Lu2CrMn3 (Cmcm)

The starting structure is that of LuMn2 (P63/mmc), with the Mn on one of its sites replaced by Cr.

VASP relaxed the atoms and the lattice in PBE, with PBE PAW potentials (Cr_pv, Mn_pv, Lu_3), a 520 eV cutoff, Gaussian smearing of 0.1 eV and 5×4×3 k-points along the computed cell's own vectors. The spins are collinear and spin–orbit coupling is left out, so no moment has an orbital part. An atom's moment is the part within a sphere round it, so the atoms' moments needn't add up to the cell's. In a test, such moments on V to Ni lay typically 0.2 to 0.4 μB from measured ordered moments. In a test, a search of spin orders like the one below ended with antiparallel spins for three in four known antiferromagnets, and with parallel ones for seven in eight ferromagnets.

Computing times, on virtual CPUs of a shared server
Method | k-points | Work | Runs | Total CPU time
PBE (VASP) | 5×4×3 | 1 cell of 24 atoms, relaxed | 12 | 17 h
A total includes any relaxation, mostly from another method's geometry, and further runs for band edges, spin states, other properties or references, whose cells and meshes can differ.

The PBE formation energy is against the pure elements, each relaxed by the same method, and has no fitted corrections. In a test on known compounds, such values lay typically 0.05 eV per atom from measured enthalpies, and over 0.18 in one case of ten.

Property | Method and value
Net spin moment of the 24-atom cell | PBE gives 0.00 μB
Formation energy | PBE gives 0.026 eV/atom
Volume | PBE gives 16.15 Å³ per atom

In PBE the state given has antiparallel spins that cancel, and no gap or one of under 0.1 eV. Its spins started with sizes of 3 μB on Cr and 4 μB on Mn. The cell was doubled to hold this order. The crystal was first relaxed from a start with parallel spins, and two other patterns of signs were then tried at that geometry. The lower lay 2 meV per atom of Cr or Mn below the first state, so it was relaxed in its turn and is the one given. The first had antiparallel spins that don't cancel, with a net moment of 14.36 μB for this cell. So small a difference leaves the true order open. The relaxation kept the symmetry of the atoms and their starting spins. Any distortions of under 0.02 Å were then averaged out. The crystal started in the space group P63/mmc and ended in Cmcm. That change may belong to this one state at 0 K, and need not be seen in a sample.

As the formation energy is positive, the crystal is unstable against its elements in this method.

The crystal is orthorhombic (Cmcm). Its 24-atom cell in fractional coordinates:
a, b, c = 5.308, 8.102, 9.011 Å; α, β, γ = 90°, 90°, 90°
Cr 0 0 0
Cr 0 0.5 0
Cr 0.5 0 0.5
Cr 0.5 0.5 0.5
Mn 0.2466 0.25 0.9177
Mn 0.5 0.25 0.6715
Mn 0.7534 0.25 0.9177
Mn 0.2534 0.75 0.5823
Mn 0 0.75 0.8285
Mn 0.7466 0.75 0.5823
Mn 0.7466 0.25 0.4177
Mn 0 0.25 0.1715
Mn 0.2534 0.25 0.4177
Mn 0.7534 0.75 0.0823
Mn 0.5 0.75 0.3285
Mn 0.2466 0.75 0.0823
Lu 0 0.0613 0.666
Lu 0.5 0.9387 0.834
Lu 0.5 0.5613 0.834
Lu 0 0.4387 0.666
Lu 0.5 0.0613 0.166
Lu 0 0.9387 0.334
Lu 0 0.5613 0.334
Lu 0.5 0.4387 0.166

Spin moments in μB, in the same order of atoms:
PBE: −1.81 −1.81 1.81 1.81 2.12 −2.12 2.12 −2.12 2.12 −2.12 −2.12 2.12 −2.12 2.12 −2.12 2.12 0.10 −0.10 −0.10 0.10 −0.10 0.10 0.10 −0.10